Relaxed structures: ZrTa4Mo

Biaxial strain was applied to ZrTa4Mo in the (010) plane. Positive strain is tensile. Indices refer to the conventional cell of the ordered crystal (Amm2). The atoms and the rest of the lattice relaxed, so that the only stress is the imposed one.

ZrTa4Mo (Amm2), -3% biaxial strain in the (010) plane, relaxed in r2SCAN (VASP):
{"group": "Amm2", "cell": {"a": 4.603, "b": 3.415, "c": 13.634}, "sites": [["Mo", "2b", 0.5, 0, 0.4994], ["Ta", "2a", 0, 0, 0.3383], ["Ta", "2a", 0, 0, 0.9969], ["Ta", "2b", 0.5, 0, 0.1588], ["Ta", "2b", 0.5, 0, 0.838], ["Zr", "2a", 0, 0, 0.6686]]}

ZrTa4Mo (Amm2), -3% biaxial strain in the (010) plane, relaxed in PBEsol (VASP):
{"group": "Amm2", "cell": {"a": 4.556, "b": 3.382, "c": 13.523}, "sites": [["Mo", "2b", 0.5, 0, 0.4994], ["Ta", "2a", 0, 0, 0.3376], ["Ta", "2a", 0, 0, 0.997], ["Ta", "2b", 0.5, 0, 0.1601], ["Ta", "2b", 0.5, 0, 0.8377], ["Zr", "2a", 0, 0, 0.6682]]}

ZrTa4Mo (Amm2), -1.5% biaxial strain in the (010) plane, relaxed in r2SCAN (VASP):
{"group": "Amm2", "cell": {"a": 4.674, "b": 3.351, "c": 13.844}, "sites": [["Mo", "2b", 0.5, 0, 0.5008], ["Ta", "2a", 0, 0, 0.0031], ["Ta", "2a", 0, 0, 0.6611], ["Ta", "2b", 0.5, 0, 0.1614], ["Ta", "2b", 0.5, 0, 0.8422], ["Zr", "2a", 0, 0, 0.3314]]}

ZrTa4Mo (Amm2), -1.5% biaxial strain in the (010) plane, relaxed in PBEsol (VASP):
{"group": "Amm2", "cell": {"a": 4.627, "b": 3.32, "c": 13.732}, "sites": [["Mo", "2b", 0.5, 0, 0.4993], ["Ta", "2a", 0, 0, 0.3381], ["Ta", "2a", 0, 0, 0.9969], ["Ta", "2b", 0.5, 0, 0.1593], ["Ta", "2b", 0.5, 0, 0.8381], ["Zr", "2a", 0, 0, 0.6682]]}

ZrTa4Mo (Amm2), +1.5% biaxial strain in the (010) plane, relaxed in r2SCAN (VASP):
{"group": "Amm2", "cell": {"a": 4.816, "b": 3.231, "c": 14.266}, "sites": [["Mo", "2b", 0.5, 0, 0.5011], ["Ta", "2a", 0, 0, 0.003], ["Ta", "2a", 0, 0, 0.6601], ["Ta", "2b", 0.5, 0, 0.1605], ["Ta", "2b", 0.5, 0, 0.8441], ["Zr", "2a", 0, 0, 0.3312]]}

ZrTa4Mo (Amm2), +1.5% biaxial strain in the (010) plane, relaxed in PBEsol (VASP):
{"group": "Amm2", "cell": {"a": 4.768, "b": 3.203, "c": 14.151}, "sites": [["Mo", "2b", 0.5, 0, 0.501], ["Ta", "2a", 0, 0, 0.003], ["Ta", "2a", 0, 0, 0.6609], ["Ta", "2b", 0.5, 0, 0.1608], ["Ta", "2b", 0.5, 0, 0.8425], ["Zr", "2a", 0, 0, 0.3318]]}

ZrTa4Mo (Amm2), +3% biaxial strain in the (010) plane, relaxed in r2SCAN (VASP):
{"group": "Amm2", "cell": {"a": 4.887, "b": 3.164, "c": 14.477}, "sites": [["Mo", "2b", 0.5, 0, 0.5011], ["Ta", "2a", 0, 0, 0.003], ["Ta", "2a", 0, 0, 0.6602], ["Ta", "2b", 0.5, 0, 0.1602], ["Ta", "2b", 0.5, 0, 0.8442], ["Zr", "2a", 0, 0, 0.3314]]}

ZrTa4Mo (Amm2), +3% biaxial strain in the (010) plane, relaxed in PBEsol (VASP):
{"group": "Amm2", "cell": {"a": 4.838, "b": 3.138, "c": 14.36}, "sites": [["Mo", "2b", 0.5, 0, 0.5011], ["Ta", "2a", 0, 0, 0.003], ["Ta", "2a", 0, 0, 0.6608], ["Ta", "2b", 0.5, 0, 0.1605], ["Ta", "2b", 0.5, 0, 0.8426], ["Zr", "2a", 0, 0, 0.332]]}

ZrTa4Mo (Amm2), +3% biaxial strain in the (010) plane, other dimensions held, relaxed in r2SCAN (VASP):
{"group": "Amm2", "cell": {"a": 4.887, "b": 3.291, "c": 14.477}, "sites": [["Mo", "2b", 0.5, 0, 0.5015], ["Ta", "2a", 0, 0, 0.0034], ["Ta", "2a", 0, 0, 0.6586], ["Ta", "2b", 0.5, 0, 0.1588], ["Ta", "2b", 0.5, 0, 0.8467], ["Zr", "2a", 0, 0, 0.3309]]}

ZrTa4Mo (Amm2), +3% biaxial strain in the (010) plane, other dimensions held, relaxed in PBEsol (VASP):
{"group": "Amm2", "cell": {"a": 4.838, "b": 3.261, "c": 14.36}, "sites": [["Mo", "2b", 0.5, 0, 0.4986], ["Ta", "2a", 0, 0, 0.3405], ["Ta", "2a", 0, 0, 0.9966], ["Ta", "2b", 0.5, 0, 0.1553], ["Ta", "2b", 0.5, 0, 0.8404], ["Zr", "2a", 0, 0, 0.6685]]}
